Relaxed structures: Pb5SnS5Te

In Pb5SnS5Te, every Pb atom was replaced by Ge or Cd. Each began in the structure of Pb5SnS5Te, and the atoms and the lattice relaxed within its symmetry.

Pb5SnS5Te (P3m1), relaxed in PBEsol (VASP):
{"group": "P3m1", "cell": {"a": 4.109, "c": 22.246}, "sites": [["Pb", "1a", 0, 0, 0.0181], ["Pb", "1a", 0, 0, 0.1812], ["Pb", "1a", 0, 0, 0.3442], ["Pb", "1a", 0, 0, 0.6918], ["Pb", "1a", 0, 0, 0.8549], ["S", "1b", "1/3", "2/3", 0.2553], ["S", "1b", "1/3", "2/3", 0.9285], ["S", "1c", "2/3", "1/3", 0.0919], ["S", "1c", "2/3", "1/3", 0.4191], ["S", "1c", "2/3", "1/3", 0.7652], ["Sn", "1a", 0, 0, 0.5028], ["Te", "1b", "1/3", "2/3", 0.5886]]}

Pb5SnS5Te (P3m1), relaxed in BEEF-vdW (VASP):
{"group": "P3m1", "cell": {"a": 4.22, "c": 23.613}, "sites": [["Pb", "1a", 0, 0, 0.0228], ["Pb", "1a", 0, 0, 0.186], ["Pb", "1a", 0, 0, 0.3492], ["Pb", "1a", 0, 0, 0.6966], ["Pb", "1a", 0, 0, 0.8596], ["S", "1b", "1/3", "2/3", 0.2497], ["S", "1b", "1/3", "2/3", 0.9232], ["S", "1c", "2/3", "1/3", 0.0865], ["S", "1c", "2/3", "1/3", 0.413], ["S", "1c", "2/3", "1/3", 0.7602], ["Sn", "1a", 0, 0, 0.5088], ["Te", "1b", "1/3", "2/3", 0.5861]]}

Pb5SnS5Te (P3m1), relaxed in r2SCAN (VASP):
{"group": "P3m1", "cell": {"a": 4.156, "c": 23.282}, "sites": [["Pb", "1a", 0, 0, 0.0226], ["Pb", "1a", 0, 0, 0.1858], ["Pb", "1a", 0, 0, 0.3491], ["Pb", "1a", 0, 0, 0.6963], ["Pb", "1a", 0, 0, 0.8593], ["S", "1b", "1/3", "2/3", 0.25], ["S", "1b", "1/3", "2/3", 0.9235], ["S", "1c", "2/3", "1/3", 0.0868], ["S", "1c", "2/3", "1/3", 0.4134], ["S", "1c", "2/3", "1/3", 0.7604], ["Sn", "1a", 0, 0, 0.5085], ["Te", "1b", "1/3", "2/3", 0.5859]]}

Ge5SnS5Te (P3m1), relaxed in BEEF-vdW (VASP):
{"group": "P3m1", "cell": {"a": 3.792, "c": 25.254}, "sites": [["Ge", "1a", 0, 0, 0.0274], ["Ge", "1a", 0, 0, 0.1873], ["Ge", "1a", 0, 0, 0.3474], ["Ge", "1a", 0, 0, 0.7079], ["Ge", "1a", 0, 0, 0.8675], ["S", "1b", "1/3", "2/3", 0.2378], ["S", "1b", "1/3", "2/3", 0.9179], ["S", "1c", "2/3", "1/3", 0.0779], ["S", "1c", "2/3", "1/3", 0.3978], ["S", "1c", "2/3", "1/3", 0.7578], ["Sn", "1a", 0, 0, 0.5196], ["Te", "1b", "1/3", "2/3", 0.5953]]}

Cd5SnS5Te (P3m1), unstable to distortion according to a learned potential, relaxed in BEEF-vdW (VASP):
{"group": "P3m1", "cell": {"a": 4.017, "c": 20.303}, "sites": [["Cd", "1a", 0, 0, 0.016], ["Cd", "1a", 0, 0, 0.1741], ["Cd", "1a", 0, 0, 0.3322], ["Cd", "1a", 0, 0, 0.6993], ["Cd", "1a", 0, 0, 0.8579], ["S", "1b", "1/3", "2/3", 0.2505], ["S", "1b", "1/3", "2/3", 0.9337], ["S", "1c", "2/3", "1/3", 0.092], ["S", "1c", "2/3", "1/3", 0.4078], ["S", "1c", "2/3", "1/3", 0.775], ["Sn", "1a", 0, 0, 0.5007], ["Te", "1b", "1/3", "2/3", 0.6024]]}

Cd5SnS5Te (P3m1), unstable to distortion according to a learned potential, relaxed in r2SCAN (VASP):
{"group": "P3m1", "cell": {"a": 3.955, "c": 20.014}, "sites": [["Cd", "1a", 0, 0, 0.0154], ["Cd", "1a", 0, 0, 0.1735], ["Cd", "1a", 0, 0, 0.3316], ["Cd", "1a", 0, 0, 0.6988], ["Cd", "1a", 0, 0, 0.8573], ["S", "1b", "1/3", "2/3", 0.2509], ["S", "1b", "1/3", "2/3", 0.9343], ["S", "1c", "2/3", "1/3", 0.0926], ["S", "1c", "2/3", "1/3", 0.4081], ["S", "1c", "2/3", "1/3", 0.7758], ["Sn", "1a", 0, 0, 0.5004], ["Te", "1b", "1/3", "2/3", 0.6028]]}

Cd5SnS5Te (P3m1), held on the lattice of Pb5SnS5Te, relaxed in PBEsol (VASP) (doubtful):
{"group": "P3m1", "cell": {"a": 4.109, "c": 22.248}, "sites": [["Cd", "1a", 0, 0, 0.0371], ["Cd", "1a", 0, 0, 0.1965], ["Cd", "1a", 0, 0, 0.3553], ["Cd", "1a", 0, 0, 0.7162], ["Cd", "1a", 0, 0, 0.8773], ["S", "1b", "1/3", "2/3", 0.2296], ["S", "1b", "1/3", "2/3", 0.9102], ["S", "1c", "2/3", "1/3", 0.0701], ["S", "1c", "2/3", "1/3", 0.388], ["S", "1c", "2/3", "1/3", 0.7504], ["Sn", "1a", 0, 0, 0.5161], ["Te", "1b", "1/3", "2/3", 0.5948]]}

Cd5SnS5Te (P3m1), held on the lattice of Pb5SnS5Te, relaxed in BEEF-vdW (VASP):
{"group": "P3m1", "cell": {"a": 4.221, "c": 23.595}, "sites": [["Cd", "1a", 0, 0, 0.0405], ["Cd", "1a", 0, 0, 0.2009], ["Cd", "1a", 0, 0, 0.3604], ["Cd", "1a", 0, 0, 0.7176], ["Cd", "1a", 0, 0, 0.8794], ["S", "1b", "1/3", "2/3", 0.2279], ["S", "1b", "1/3", "2/3", 0.9063], ["S", "1c", "2/3", "1/3", 0.0674], ["S", "1c", "2/3", "1/3", 0.3869], ["S", "1c", "2/3", "1/3", 0.7455], ["Sn", "1a", 0, 0, 0.5178], ["Te", "1b", "1/3", "2/3", 0.5909]]}

Cd5SnS5Te (P3m1), held on the lattice of Pb5SnS5Te, relaxed in r2SCAN (VASP):
{"group": "P3m1", "cell": {"a": 4.157, "c": 23.266}, "sites": [["Cd", "1a", 0, 0, 0.0401], ["Cd", "1a", 0, 0, 0.1986], ["Cd", "1a", 0, 0, 0.3566], ["Cd", "1a", 0, 0, 0.7216], ["Cd", "1a", 0, 0, 0.8813], ["S", "1b", "1/3", "2/3", 0.2255], ["S", "1b", "1/3", "2/3", 0.9082], ["S", "1c", "2/3", "1/3", 0.0671], ["S", "1c", "2/3", "1/3", 0.3827], ["S", "1c", "2/3", "1/3", 0.7494], ["Sn", "1a", 0, 0, 0.5184], ["Te", "1b", "1/3", "2/3", 0.5921]]}
